Relaxed structures: CdPo

In CdPo, every Cd atom was replaced by Mg, Sn or Pb. Each began in the structure of CdPo, and the atoms and the lattice relaxed within its symmetry.

CdPo (F-43m), relaxed in r2SCAN+rVV10+SOC (our DFT code):
{"group": "F-43m", "cell": {"a": 6.733}, "sites": [["Cd", "4a", 0, 0, 0], ["Po", "4c", 0.25, 0.25, 0.25]]}

CdPo (F-43m), relaxed in r2SCANh (our DFT code):
{"group": "F-43m", "cell": {"a": 6.721}, "sites": [["Cd", "4a", 0, 0, 0], ["Po", "4c", 0.25, 0.25, 0.25]]}

MgPo (F-43m), relaxed in r2SCAN+rVV10+SOC (our DFT code):
{"group": "F-43m", "cell": {"a": 6.636}, "sites": [["Mg", "4a", 0, 0, 0], ["Po", "4c", 0.25, 0.25, 0.25]]}

MgPo (F-43m), relaxed in OFR2 (VASP):
{"group": "F-43m", "cell": {"a": 6.592}, "sites": [["Mg", "4a", 0, 0, 0], ["Po", "4c", 0.25, 0.25, 0.25]]}

SnPo (F-43m), relaxed in r2SCAN+rVV10+SOC (our DFT code):
{"group": "F-43m", "cell": {"a": 7.248}, "sites": [["Po", "4c", 0.25, 0.25, 0.25], ["Sn", "4a", 0, 0, 0]]}

SnPo (F-43m), relaxed in OFR2 (VASP):
{"group": "F-43m", "cell": {"a": 7.185}, "sites": [["Po", "4c", 0.25, 0.25, 0.25], ["Sn", "4a", 0, 0, 0]]}

PbPo (F-43m), relaxed in r2SCAN+rVV10+SOC (our DFT code):
{"group": "F-43m", "cell": {"a": 7.371}, "sites": [["Pb", "4a", 0, 0, 0], ["Po", "4c", 0.25, 0.25, 0.25]]}

PbPo (F-43m), relaxed in OFR2 (VASP):
{"group": "F-43m", "cell": {"a": 7.335}, "sites": [["Pb", "4a", 0, 0, 0], ["Po", "4c", 0.25, 0.25, 0.25]]}

PbPo (F-43m), relaxed in r2SCANh (our DFT code):
{"group": "F-43m", "cell": {"a": 7.408}, "sites": [["Pb", "4a", 0, 0, 0], ["Po", "4c", 0.25, 0.25, 0.25]]}
